Relaxed structures: Mn2CoNi9

In Mn2CoNi9, every Mn atom was replaced by Fe, In, Sn or Pt. Each began in the structure of Mn2CoNi9, and the atoms and the lattice relaxed within its symmetry.

Mn2CoNi9 (P4/mmm), spin-polarized, relaxed in PBEsol (VASP):
{"group": "P4/mmm", "cell": {"a": 3.493, "c": 10.526}, "sites": [["Co", "1a", 0, 0, 0], ["Mn", "2g", 0, 0, 0.3332], ["Ni", "1c", 0.5, 0.5, 0], ["Ni", "2e", 0, 0.5, 0.5], ["Ni", "2h", 0.5, 0.5, 0.3311], ["Ni", "4i", 0, 0.5, 0.1621]]}

Sn2CoNi9 (P4/mmm), spin-polarized, relaxed in PBEsol (VASP):
{"group": "P4/mmm", "cell": {"a": 3.628, "c": 10.749}, "sites": [["Co", "1a", 0, 0, 0], ["Ni", "1c", 0.5, 0.5, 0], ["Ni", "2e", 0, 0.5, 0.5], ["Ni", "2h", 0.5, 0.5, 0.3271], ["Ni", "4i", 0, 0.5, 0.1505], ["Sn", "2g", 0, 0, 0.3259]]}

Pt2CoNi9 (P4/mmm), held on the lattice of Mn2CoNi9, spin-polarized, relaxed in r2SCAN (VASP):
{"group": "P4/mmm", "cell": {"a": 3.53, "c": 10.621}, "sites": [["Co", "1a", 0, 0, 0], ["Ni", "1c", 0.5, 0.5, 0], ["Ni", "2e", 0, 0.5, 0.5], ["Ni", "2h", 0.5, 0.5, 0.3266], ["Ni", "4i", 0, 0.5, 0.1555], ["Pt", "2g", 0, 0, 0.3291]]}

Pt2CoNi9 (P4/mmm), held on the lattice of Mn2CoNi9, spin-polarized, relaxed in PBEsol (VASP):
{"group": "P4/mmm", "cell": {"a": 3.493, "c": 10.526}, "sites": [["Co", "1a", 0, 0, 0], ["Ni", "1c", 0.5, 0.5, 0], ["Ni", "2e", 0, 0.5, 0.5], ["Ni", "2h", 0.5, 0.5, 0.3266], ["Ni", "4i", 0, 0.5, 0.1561], ["Pt", "2g", 0, 0, 0.3295]]}
